Relaxed structures: Cu3AsSe4

Biaxial strain was applied to Cu3AsSe4 in the (100) plane. Positive strain is tensile. Indices refer to the conventional cell of the ordered crystal (I-42m). The atoms and the rest of the lattice relaxed, so that the only stress is the imposed one.

Cu3AsSe4 (I-42m), -0.75% biaxial strain in the (100) plane, relaxed in PBE (VASP):
{"group": "I222", "cell": {"a": 5.596, "b": 5.691, "c": 11.111}, "sites": [["As", "2a", 0, 0, 0], ["Cu", "2c", 0, 0, 0.5], ["Cu", "4j", 0, 0.5, 0.2495], ["Se", "8k", 0.2433, 0.2444, 0.3702]]}

Cu3AsSe4 (I-42m), +0.75% biaxial strain in the (100) plane, relaxed in PBE (VASP):
{"group": "I222", "cell": {"a": 5.585, "b": 5.68, "c": 11.279}, "sites": [["As", "2a", 0, 0, 0], ["Cu", "2c", 0, 0, 0.5], ["Cu", "4j", 0, 0.5, 0.2496], ["Se", "8k", 0.2432, 0.2442, 0.6295]]}

Cu3AsSe4 (I-42m), +1.5% biaxial strain in the (100) plane, relaxed in PBE (VASP):
{"group": "I222", "cell": {"a": 5.532, "b": 5.722, "c": 11.363}, "sites": [["As", "2a", 0, 0, 0], ["Cu", "2c", 0, 0, 0.5], ["Cu", "4j", 0, 0.5, 0.2493], ["Se", "8k", 0.2427, 0.2445, 0.6294]]}

Cu3AsSe4 (I-42m), +1.5% biaxial strain in the (100) plane, other dimensions held, relaxed in PBE (VASP):
{"group": "I222", "cell": {"a": 5.638, "b": 5.722, "c": 11.363}, "sites": [["As", "2a", 0, 0, 0], ["Cu", "2c", 0, 0, 0.5], ["Cu", "4j", 0, 0.5, 0.2497], ["Se", "8k", 0.2435, 0.2443, 0.6294]]}
